Relaxed structures: ZnGa2S4

One point defect at a time was put into ZnGa2S4: Zn vacancy; S interstitial. The perfect cell has 35 atoms. Its lattice was held, and the atoms relaxed.

A neutral Zn vacancy in ZnGa2S4 (I-4), 35-atom cell, spin-polarized, relaxed in PBEsol (VASP):
{"group": "I-4", "cell": {"a": 11.75, "c": 10.323}, "sites": [["Ga", "2b", 0, 0, 0.5], ["Ga", "2c", 0, 0.5, 0.25], ["Ga", "8g", 0.1001, 0.2015, 0.7474], ["Ga", "8g", 0.1006, 0.6969, 0.9961], ["S", "8g", 0.0451, 0.3523, 0.6278], ["S", "8g", 0.0454, 0.8554, 0.8814], ["S", "8g", 0.0528, 0.8432, 0.3836], ["S", "8g", 0.0551, 0.3544, 0.117], ["S", "8g", 0.2458, 0.7464, 0.6178], ["Zn", "8g", 0.1005, 0.2003, 0.2493]]}

A neutral S interstitial in ZnGa2S4 (I-4), 35-atom cell, relaxed in PBEsol (VASP):
36
Lattice="7.8822 -2.6274 5.1617 -7.8822 2.6274 5.1617 -2.6274 -7.8822 -5.1617" pbc="T T T"
Ga -2.585 -7.844 -5.026
Ga -2.714 -5.181 -2.463
Zn -0.003 -7.916 -2.378
S -4.033 -6.467 -1.118
S -1.477 -3.82 -1.119
S 1.355 -6.586 -1.029
Ga -0.101 -5.203 0.039
Ga -5.237 -5.199 0.388
S 1.272 -3.67 1.035
S -1.579 -6.573 1.112
S 4.075 -6.611 1.082
S -1.39 -1.313 1.294
S -9.205 -3.879 1.469
S -3.808 -3.835 1.51
S -6.631 -1.412 1.504
Zn 2.73 -5.025 2.131
Ga -0.263 -7.999 2.247
Ga -0.023 -2.6 2.57
Zn -2.707 0.099 2.637
Zn -2.579 -5.292 2.784
Ga -5.206 -2.615 2.823
S 1.588 -6.895 2.886
S 3.919 -4.189 3.912
S -1.061 -4.022 4.002
S 1.2 -1.378 4.037
S -6.42 1.395 4.008
S -4.012 -6.566 4.087
S -3.9 -1.252 4.102
S 1.163 -6.307 4.791
Ga 2.51 -2.892 5.145
Ga -2.393 -2.599 5.181
S 3.83 -1.442 6.244
S -1.187 -1.193 6.507
S -3.953 1.195 6.628
Zn 0.01 -2.574 7.941
Ga -2.614 -0.093 7.924
